Orthorhombic Ir5Ni3Si4 from first principles

Ir5Ni3Si4 was built from Co5Ni3Ge4 (Pmm2; itself made from Co2Ge by substitution) by replacing Co by Ir, then replacing Ge by Si.

Method
We optimised the atoms and lattice with plane-wave PBEsol, keeping the symmetry. For comparison we relaxed it with the machine-learned potential MACE-MPA-0.

Computing times, on virtual CPUs of a shared Intel Xeon (Granite Rapids) server
Method | k-points | One run
PBEsol | 8×6×4 | 1.8 min on 2 CPUs
r2SCAN | 8×6×4 | 1.8 min on 2 CPUs
MACE-MPA-0 | n/a | under 1 s on 1 CPU
One run is the wall time to compute the 12-atom cell from scratch, at fixed geometry with those k-points, plus any analysis of its bands, orbitals and charges, which differs between methods.

A machine-learned potential finds that this structure, once disturbed, distorts and gains at least 119 meV per atom. The density of states is a broadened average over interpolated bands, and can be 20% or more from the value at the Fermi level itself. The properties listed below are for a state with no moment on Ni.

Structure
The crystal is orthorhombic, Pmm2 (No. 25), with a = 3.826 Å, b = 5.214 Å, c = 7.612 Å. Its sites are Ir 1a (0, 0, 0.302), 1d (1/2, 1/2, 0.182), 2h (1/2, 0.247, 0.506), 1b (0, 1/2, 0.699); Ni 2g (0, 0.244, 0.994), 1c (1/2, 0, 0.815); Si 1c (1/2, 0, 0.114), 1b (0, 1/2, 0.371), 1a (0, 0, 0.643), 1d (1/2, 1/2, 0.875).

Properties
Formation energy (eV/atom): PBEsol gives −0.426, MACE-MPA-0 gives −0.370
Volume per atom (Å³): PBEsol gives 12.66, MACE-MPA-0 gives 13.04
Density of states within 0.4 eV of E_F (states/eV per atom): PBEsol gives 0.53

It has no band gap in PBEsol, and the states at the Fermi level are mainly Ir d and Ni d.

Stability
At 0 K, MACE-MPA-0 finds it unstable, with imaginary vibration at the zone centre (down to 96i cm⁻¹).